Relaxed structures: MgPb2SSe2

Films of MgPb2SSe2 with (11-20) faces were cut to different thicknesses. Each has the bulk's composition, and bare surfaces. The in-plane lattice was held at the bulk's, and all atoms relaxed.

MgPb2SSe2 (P3m1), relaxed in HSE06:
{"group": "P3m1", "cell": {"a": 4.126, "c": 10.325}, "sites": [["Mg", "1a", 0, 0, 0.0112], ["Pb", "1b", "1/3", "2/3", 0.6808], ["Pb", "1c", "2/3", "1/3", 0.3162], ["S", "1b", "1/3", "2/3", 0.1352], ["Se", "1a", 0, 0, 0.494], ["Se", "1c", "2/3", "1/3", 0.8626]]}

The (11-20) surface of MgPb2SSe2 (P3m1), 4.1 Å film, relaxed in HSE06:
12
Lattice="10.3251 0 0 0 7.1473 0 0 0 15.0479" pbc="T T F"
Pb 3.366 1.086 6.529
Se 1.636 5.52 6.513
Pb 6.958 6.022 6.5
S 8.719 1.664 6.713
Se 5.201 3.586 6.68
Mg 10.257 3.564 7.36
Mg 10.257 7.138 7.688
S 8.719 5.237 8.335
Se 5.201 0.013 8.368
Se 1.636 1.946 8.534
Pb 6.958 2.448 8.548
Pb 3.366 4.66 8.519

The (11-20) surface of MgPb2SSe2 (P3m1), 4.1 Å film, relaxed in PBEsol:
12
Lattice="10.2219 0 0 0 7.0936 0 0 0 15.0479" pbc="T T F"
Se 1.62 5.477 6.482
Pb 6.888 6.039 6.529
Pb 3.347 1.07 6.56
Se 5.144 3.565 6.614
S 8.615 1.611 6.69
Mg 10.163 3.519 7.342
Mg 10.163 7.066 7.706
Se 5.144 0.018 8.434
S 8.615 5.158 8.358
Pb 6.888 2.492 8.519
Pb 3.347 4.617 8.488
Se 1.62 1.93 8.566

The (11-20) surface of MgPb2SSe2 (P3m1), 4.1 Å film, relaxed in r2SCAN:
12
Lattice="10.3698 0 0 0 7.1472 0 0 0 15.0479" pbc="T T F"
Pb 3.384 1.087 6.524
Se 1.638 5.511 6.519
Pb 6.989 6.031 6.495
S 8.756 1.663 6.715
Se 5.224 3.587 6.681
Mg 10.302 3.562 7.358
Mg 10.302 7.136 7.69
S 8.756 5.236 8.333
Se 5.224 0.014 8.367
Se 1.638 1.938 8.529
Pb 3.384 4.661 8.524
Pb 6.989 2.457 8.553

The (11-20) surface of MgPb2SSe2 (P3m1), 6.1 Å film, relaxed in HSE06:
18
Lattice="10.3251 0 0 0 7.1473 0 0 0 17.0958" pbc="T T F"
Se 5.017 3.532 6.344
Pb 3.673 1.281 6.439
Pb 7.437 6.375 6.444
Se 1.07 5.551 6.471
S 8.92 1.36 6.755
Mg 10.203 3.428 6.973
Se 1.71 2.061 8.548
Pb 6.758 2.623 8.548
Pb 3.037 4.76 8.548
S 8.552 4.947 8.548
Mg 10.322 6.979 8.548
Se 5.393 7.05 8.548
Mg 10.203 3.428 10.123
S 8.92 1.36 10.34
Se 1.07 5.551 10.625
Pb 3.673 1.281 10.657
Pb 7.437 6.375 10.652
Se 5.017 3.532 10.752

The (11-20) surface of MgPb2SSe2 (P3m1), 6.1 Å film, relaxed in PBEsol:
18
Lattice="10.2219 0 0 0 7.0936 0 0 0 17.0958" pbc="T T F"
Se 4.99 3.56 6.386
Pb 3.648 1.28 6.459
Se 1.072 5.545 6.472
Pb 7.31 6.26 6.455
S 8.805 1.333 6.763
Mg 10.104 3.408 6.967
Se 1.703 2.05 8.548
Pb 6.737 2.572 8.548
Pb 3.04 4.735 8.548
S 8.478 4.887 8.548
Mg 10.205 6.94 8.548
Se 5.308 6.981 8.548
Mg 10.104 3.408 10.129
S 8.805 1.333 10.333
Pb 3.648 1.28 10.637
Se 1.072 5.545 10.624
Pb 7.31 6.26 10.641
Se 4.99 3.56 10.71

The (11-20) surface of MgPb2SSe2 (P3m1), 6.1 Å film, relaxed in r2SCAN:
18
Lattice="10.3698 0 0 0 7.1472 0 0 0 17.0958" pbc="T T F"
Se 5.039 3.535 6.348
Pb 3.69 1.272 6.438
Pb 7.454 6.37 6.441
Se 1.081 5.552 6.47
S 8.953 1.361 6.752
Mg 10.25 3.428 6.966
Se 1.714 2.063 8.548
Pb 6.793 2.63 8.548
Pb 3.058 4.766 8.548
S 8.601 4.947 8.548
Se 5.415 7.049 8.548
Mg 10.368 6.982 8.548
Mg 10.25 3.428 10.13
S 8.953 1.361 10.344
Se 1.081 5.552 10.626
Pb 3.69 1.272 10.658
Se 5.039 3.535 10.748
Pb 7.454 6.37 10.655

The (11-20) surface of MgPb2SSe2 (P3m1), 8.2 Å film, relaxed in HSE06:
24
Lattice="10.3251 0 0 0 7.1473 0 0 0 19.1438" pbc="T T F"
Se 5.229 3.554 6.235
Se 1.549 5.554 6.199
Pb 6.913 5.951 6.222
Pb 3.377 1.127 6.257
S 8.82 1.658 6.396
Mg 10.26 3.589 7.049
Mg 10.249 7.13 7.448
Se 5.187 0.01 8.113
S 8.682 5.205 8.107
Pb 7.003 2.476 8.219
Pb 3.363 4.637 8.187
Se 1.643 1.993 8.289
Se 1.643 5.566 10.855
Pb 7.003 6.049 10.925
Pb 3.363 1.064 10.957
S 8.682 1.631 11.036
Se 5.187 3.584 11.031
Mg 10.249 3.557 11.696
Mg 10.26 0.016 12.095
S 8.82 5.232 12.748
Se 1.549 1.98 12.944
Pb 6.913 2.377 12.921
Pb 3.377 4.7 12.886
Se 5.229 7.128 12.909

The (11-20) surface of MgPb2SSe2 (P3m1), 8.2 Å film, relaxed in PBEsol:
24
Lattice="10.2219 0 0 0 7.0936 0 0 0 19.1438" pbc="T T F"
Se 5.186 3.529 6.221
Se 1.492 5.545 6.298
Pb 3.324 1.148 6.387
Pb 6.891 5.94 6.37
S 8.743 1.567 6.526
Mg 10.152 3.547 7.153
Mg 10.167 7.06 7.713
Se 5.122 0.017 8.242
Pb 3.365 4.599 8.216
Pb 6.907 2.482 8.292
S 8.585 5.104 8.309
Se 1.619 2.023 8.466
Se 1.619 5.57 10.677
S 8.585 1.557 10.835
Pb 3.365 1.053 10.928
Se 5.122 3.564 10.902
Pb 6.907 6.029 10.852
Mg 10.167 3.513 11.43
Mg 10.152 0 11.991
S 8.743 5.114 12.618
Se 1.492 1.998 12.846
Pb 6.891 2.393 12.773
Pb 3.324 4.695 12.757
Se 5.186 7.075 12.923

The (11-20) surface of MgPb2SSe2 (P3m1), 8.2 Å film, relaxed in r2SCAN:
24
Lattice="10.3698 0 0 0 7.1472 0 0 0 19.1438" pbc="T T F"
Se 5.255 3.556 6.236
Se 1.535 5.551 6.236
Pb 3.393 1.142 6.276
Pb 6.956 5.952 6.251
S 8.865 1.648 6.438
Mg 10.303 3.586 7.086
Mg 10.296 7.128 7.509
Se 5.206 0.012 8.13
Pb 7.028 2.48 8.248
Pb 3.383 4.637 8.202
S 8.72 5.196 8.162
Se 1.648 1.994 8.323
Se 1.648 5.568 10.82
Pb 3.383 1.064 10.942
Pb 7.028 6.054 10.896
S 8.72 1.623 10.982
Se 5.206 3.585 11.014
Mg 10.296 3.555 11.635
Mg 10.303 0.013 12.057
S 8.865 5.222 12.706
Se 1.535 1.978 12.908
Pb 6.956 2.378 12.893
Pb 3.393 4.715 12.868
Se 5.255 7.13 12.908

The (11-20) surface of MgPb2SSe2 (P3m1), 10.2 Å film, relaxed in HSE06:
30
Lattice="10.3251 0 0 0 7.1473 0 0 0 21.1917" pbc="T T F"
Se 0.912 5.255 5.843
Pb 8.606 6.008 5.93
Se 4.965 3.537 6.249
Pb 3.405 1.297 6.416
S 8.914 1.325 6.86
Mg 10.234 3.364 7.162
Pb 3.237 4.796 8.153
Se 5.18 7.129 8.242
Pb 6.737 2.506 8.323
Se 1.669 2.223 8.6
S 8.746 4.909 8.591
Mg 10.049 0.227 8.877
Pb 3.528 0.996 10.596
S 8.816 1.549 10.596
Se 4.89 3.786 10.596
Mg 10.076 3.776 10.596
Se 1.28 5.995 10.596
Pb 6.79 5.955 10.596
Mg 10.049 0.227 12.315
Se 1.669 2.223 12.591
S 8.746 4.909 12.6
Pb 6.737 2.506 12.869
Se 5.18 7.129 12.95
Pb 3.237 4.796 13.039
Mg 10.234 3.364 14.03
S 8.914 1.325 14.331
Pb 3.405 1.297 14.776
Se 4.965 3.537 14.943
Se 0.912 5.255 15.349
Pb 8.606 6.008 15.262

The (11-20) surface of MgPb2SSe2 (P3m1), 10.2 Å film, relaxed in PBEsol:
30
Lattice="10.2219 0 0 0 7.0936 0 0 0 21.1917" pbc="T T F"
Pb 8.177 6.019 6.216
Se 5.026 3.525 6.333
Se 0.754 5.618 6.312
Pb 3.442 1.298 6.446
S 8.744 1.423 6.849
Mg 10.125 3.413 7.238
Se 5.178 7.006 8.196
Pb 3.245 4.756 8.266
Pb 6.713 2.474 8.447
Se 1.646 2.159 8.626
Mg 10.115 0.046 8.711
S 8.565 4.779 8.73
Pb 3.556 0.975 10.596
S 8.817 1.282 10.596
Mg 10.106 3.526 10.596
Se 4.802 3.757 10.596
Se 1.348 5.822 10.596
Pb 6.798 6.009 10.596
Mg 10.115 0.046 12.481
S 8.565 4.779 12.461
Se 1.646 2.159 12.565
Pb 6.713 2.474 12.745
Pb 3.245 4.756 12.926
Se 5.178 7.006 12.996
Mg 10.125 3.413 13.953
S 8.744 1.423 14.343
Pb 3.442 1.298 14.746
Se 5.026 3.525 14.859
Se 0.754 5.618 14.88
Pb 8.177 6.019 14.976

The (11-20) surface of MgPb2SSe2 (P3m1), 10.2 Å film, relaxed in r2SCAN:
30
Lattice="10.3698 0 0 0 7.1472 0 0 0 21.1917" pbc="T T F"
Se 0.902 5.273 5.859
Pb 8.62 6.003 5.942
Se 4.99 3.542 6.251
Pb 3.425 1.293 6.413
S 8.947 1.331 6.857
Mg 10.28 3.363 7.159
Pb 3.254 4.806 8.156
Se 5.213 7.124 8.23
Pb 6.768 2.51 8.328
Se 1.672 2.22 8.599
S 8.786 4.904 8.602
Mg 10.103 0.219 8.869
Pb 3.548 0.995 10.596
S 8.862 1.53 10.596
Se 4.902 3.789 10.596
Mg 10.127 3.765 10.596
Se 1.288 5.987 10.596
Pb 6.822 5.963 10.596
Mg 10.103 0.219 12.323
Se 1.672 2.22 12.593
S 8.786 4.904 12.59
Pb 6.768 2.51 12.864
Pb 3.254 4.806 13.036
Se 5.213 7.124 12.962
Mg 10.28 3.363 14.033
S 8.947 1.331 14.335
Pb 3.425 1.293 14.779
Se 4.99 3.542 14.941
Pb 8.62 6.003 15.25
Se 0.902 5.273 15.333
